Tetragonal YRuRh2C from first principles

The starting structure is a calculated one from the Alexandria database (agm001651388).

How was it computed?
Structure relaxed by r2SCAN in our DFT code. Relaxed separately: PBEsol (our DFT code), the machine-learned potential PET-OMat-S and MS1 (VASP).

Computing times, on virtual CPUs of a shared AMD EPYC server
Method | k-points | One run
r2SCAN (our DFT code) | 8×8×9 | 31 s on 1 CPU
r2SCAN (GPAW) | 8×8×9 | not given
PBEsol (our DFT code) | 8×8×9 | 18 s on 1 CPU
MS1 (VASP) | 8×8×9 | not given
r2SCAN+D3(BJ)-ATM (our DFT code) | 8×8×9 | 51 s on 1 CPU
PET-OMat-S | n/a | under 1 s on 1 CPU
One run is the wall time to compute the 5-atom cell from scratch, at fixed geometry with those k-points, plus any analysis of its bands, orbitals and charges, which differs between methods.

The formation energy's elemental references include diamond-cubic C. MS1 is a meta-GGA “made simple”, with one fitted parameter. The density of states is a broadened average over interpolated bands, and can be 20% or more from the value at the Fermi level itself.

Where are the atoms?
The crystal is tetragonal, P4/mmm (No. 123), with a = 4.161 Å, c = 4.113 Å. Its sites are C 1d (1/2, 1/2, 1/2); Y 1a (0, 0, 0); Ru 1c (1/2, 1/2, 0); Rh 2e (0, 1/2, 1/2).

What does the calculation predict?
Property | Method and value
Formation energy (eV/atom) | r2SCAN gives −0.458, PBEsol gives −0.418, PET-OMat-S gives −0.424, MS1 gives −0.344
Volume per atom (Å³) | r2SCAN gives 14.24, PBEsol gives 13.95, PET-OMat-S gives 14.42, MS1 gives 14.21
Bulk modulus (GPa) | PBEsol gives 228, PET-OMat-S gives 201
Density of states at E_F (states/eV per atom) | r2SCAN gives 0.63, PBEsol gives 0.63, MS1 gives 0.60
Shear modulus (GPa) | PBEsol gives 104, PET-OMat-S gives 103
Debye temperature from elasticity (K) | PBEsol gives 452, PET-OMat-S gives 451
Highest phonon at Γ (cm⁻¹) | PBEsol gives 425, PET-OMat-S gives 388

It has no band gap in r2SCAN, and the states at the Fermi level are mainly Rh d and Ru d. The hybrid HSE06 in the program VASP has no result, as it failed a test of convergence.

What is known of its stability?
At 0 K, PBEsol finds no imaginary vibration at the zone centre.